Crystal record: Mg5PdSn (P4/mmm)

This crystal was modelled from Mg5PdIn (P4/mmm) by replacing In by Sn.

Structure relaxed by r2SCAN in our DFT code. Relaxed separately: the hybrid HSE06 (our DFT code), PBEsol (our DFT code) and the machine-learned potential PET-OMat-S.

Computing times, on virtual CPUs of a shared AMD EPYC server
Method | k-points | One run
r2SCAN (our DFT code) | 8×8×5 | 38 s on 1 CPU
PBEsol (our DFT code) | 8×8×5 | 27 s on 1 CPU
r2SCAN+SOC (our DFT code) | 8×8×5 | 40 s on 2 CPUs
HISS (our DFT code) | 7×7×4 | 36 s on 4 CPUs
HSE06 (our DFT code) | 7×7×4 | 38 s on 4 CPUs
PET-OMat-S | n/a | under 1 s on 1 CPU
One run is the wall time to compute the 7-atom cell from scratch, at fixed geometry with those k-points, plus any analysis of its bands, orbitals and charges, which differs between methods.

HSE06 tends to make a metal's bands too wide and its moments too large, so a GGA is often nearer to measurement. The density of states is a broadened average over interpolated bands, and can be 20% or more from the value at the Fermi level itself.

The crystal is tetragonal (P4/mmm). Its primitive cell in POSCAR format:
Mg5PdSn
1.0
4.5395 0 0
0 4.5395 0
0 0 7.1761
Mg Pd Sn
5 1 1
Direct
0 0 0
0 0.5 0.2971
0 0.5 0.7029
0.5 0 0.2971
0.5 0 0.7029
0 0 0.5
0.5 0.5 0

At 0 K, PBEsol in the program GPAW finds no imaginary vibration at the zone centre, though PET-OMat-S finds a vibration that is very soft or unstable.

Formation energy (eV/atom): r2SCAN gives −0.339, HSE06 gives −0.387, PBEsol gives −0.334, PET-OMat-S gives −0.322
Volume per atom (Å³): r2SCAN gives 21.13, HSE06 gives 21.20, PBEsol gives 20.97, PET-OMat-S gives 21.58
Bulk modulus (GPa): HSE06 gives 54, PBEsol gives 54, PET-OMat-S gives 52
Density of states at E_F (states/eV per atom): r2SCAN gives 0.26, HSE06 gives 0.25, PBEsol gives 0.28
Shear modulus (GPa): PBEsol gives 32, PET-OMat-S gives 26
Debye temperature from elasticity (K): PBEsol gives 344, PET-OMat-S gives 310
Highest phonon at Γ (cm⁻¹): PBEsol gives 292, PET-OMat-S gives 283

It has no band gap in r2SCAN. It has none in HISS or HSE06 either.